Relaxed structures: TaNbN2

In TaNbN2, every N atom was replaced by C, P or As. Each began in the structure of TaNbN2, and the atoms and the lattice relaxed within its symmetry.

TaNbN2 (P3m1), unstable to distortion according to a learned potential, relaxed in r2SCAN (VASP):
{"group": "P3m1", "cell": {"a": 3.156, "c": 12.109}, "sites": [["N", "1b", "1/3", "2/3", 0.1775], ["N", "1b", "1/3", "2/3", 0.6766], ["N", "1c", "2/3", "1/3", 0.429], ["N", "1c", "2/3", "1/3", 0.9275], ["Nb", "1b", "1/3", "2/3", 0.0152], ["Nb", "1c", "2/3", "1/3", 0.2646], ["Ta", "1b", "1/3", "2/3", 0.5139], ["Ta", "1c", "2/3", "1/3", 0.7657]]}

TaNbN2 (P3m1), unstable to distortion according to a learned potential, relaxed in PBEsol (GPAW):
{"group": "P3m1", "cell": {"a": 3.135, "c": 12.025}, "sites": [["N", "1b", "1/3", "2/3", 0.1781], ["N", "1b", "1/3", "2/3", 0.6775], ["N", "1c", "2/3", "1/3", 0.4278], ["N", "1c", "2/3", "1/3", 0.9289], ["Nb", "1b", "1/3", "2/3", 0.0151], ["Nb", "1c", "2/3", "1/3", 0.2634], ["Ta", "1b", "1/3", "2/3", 0.5135], ["Ta", "1c", "2/3", "1/3", 0.7657]]}

TaNbN2 (P3m1), unstable to distortion according to a learned potential, relaxed in LAK (VASP):
{"group": "P3m1", "cell": {"a": 3.181, "c": 12.236}, "sites": [["N", "1b", "1/3", "2/3", 0.1765], ["N", "1b", "1/3", "2/3", 0.676], ["N", "1c", "2/3", "1/3", 0.4284], ["N", "1c", "2/3", "1/3", 0.9268], ["Nb", "1b", "1/3", "2/3", 0.0157], ["Nb", "1c", "2/3", "1/3", 0.2654], ["Ta", "1b", "1/3", "2/3", 0.5148], ["Ta", "1c", "2/3", "1/3", 0.7663]]}

TaNbC2 (P-3m1), relaxed in r2SCAN (VASP):
{"group": "P-3m1", "cell": {"a": 3.706, "c": 8.835}, "sites": [["C", "2d", "1/3", "2/3", 0.1262], ["C", "2d", "1/3", "2/3", 0.6238], ["Nb", "2d", "1/3", "2/3", 0.8757], ["Ta", "2d", "1/3", "2/3", 0.3744]]}

TaNbC2 (P-3m1), relaxed in PBEsol (GPAW):
{"group": "P-3m1", "cell": {"a": 3.685, "c": 8.766}, "sites": [["C", "2d", "1/3", "2/3", 0.1256], ["C", "2d", "1/3", "2/3", 0.6243], ["Nb", "2d", "1/3", "2/3", 0.8757], ["Ta", "2d", "1/3", "2/3", 0.3744]]}

TaNbP2 (P3m1), unstable to distortion according to a learned potential, relaxed in r2SCAN (VASP):
{"group": "P3m1", "cell": {"a": 3.475, "c": 15.09}, "sites": [["Nb", "1b", "1/3", "2/3", 0.0165], ["Nb", "1c", "2/3", "1/3", 0.2662], ["P", "1b", "1/3", "2/3", 0.1759], ["P", "1b", "1/3", "2/3", 0.676], ["P", "1c", "2/3", "1/3", 0.4266], ["P", "1c", "2/3", "1/3", 0.9255], ["Ta", "1b", "1/3", "2/3", 0.5166], ["Ta", "1c", "2/3", "1/3", 0.7667]]}

TaNbP2 (P3m1), unstable to distortion according to a learned potential, relaxed in PBEsol (GPAW):
{"group": "P3m1", "cell": {"a": 3.345, "c": 15.487}, "sites": [["Nb", "1b", "1/3", "2/3", 0.019], ["Nb", "1c", "2/3", "1/3", 0.2682], ["P", "1b", "1/3", "2/3", 0.1738], ["P", "1b", "1/3", "2/3", 0.6737], ["P", "1c", "2/3", "1/3", 0.4235], ["P", "1c", "2/3", "1/3", 0.924], ["Ta", "1b", "1/3", "2/3", 0.5185], ["Ta", "1c", "2/3", "1/3", 0.7692]]}

TaNbAs2 (P3m1), unstable to distortion according to a learned potential, relaxed in PBEsol (GPAW):
{"group": "P3m1", "cell": {"a": 2.999, "c": 18.551}, "sites": [["As", "1b", "1/3", "2/3", 0.1659], ["As", "1b", "1/3", "2/3", 0.6665], ["As", "1c", "2/3", "1/3", 0.4156], ["As", "1c", "2/3", "1/3", 0.9167], ["Nb", "1b", "1/3", "2/3", 0.026], ["Nb", "1c", "2/3", "1/3", 0.2757], ["Ta", "1b", "1/3", "2/3", 0.5266], ["Ta", "1c", "2/3", "1/3", 0.777]]}

TaNbC2 (P3m1), held on the lattice of TaNbN2, relaxed in r2SCAN (VASP):
{"group": "P3m1", "cell": {"a": 3.156, "c": 12.109}, "sites": [["C", "1b", "1/3", "2/3", 0.1824], ["C", "1b", "1/3", "2/3", 0.6836], ["C", "1c", "2/3", "1/3", 0.4341], ["C", "1c", "2/3", "1/3", 0.9319], ["Nb", "1b", "1/3", "2/3", 0.0102], ["Nb", "1c", "2/3", "1/3", 0.2594], ["Ta", "1b", "1/3", "2/3", 0.5089], ["Ta", "1c", "2/3", "1/3", 0.7596]]}

TaNbC2 (P3m1), held on the lattice of TaNbN2, relaxed in PBEsol (GPAW):
{"group": "P3m1", "cell": {"a": 3.135, "c": 12.026}, "sites": [["C", "1b", "1/3", "2/3", 0.1823], ["C", "1b", "1/3", "2/3", 0.6829], ["C", "1c", "2/3", "1/3", 0.4328], ["C", "1c", "2/3", "1/3", 0.9325], ["Nb", "1b", "1/3", "2/3", 0.0107], ["Nb", "1c", "2/3", "1/3", 0.2593], ["Ta", "1b", "1/3", "2/3", 0.5091], ["Ta", "1c", "2/3", "1/3", 0.7603]]}
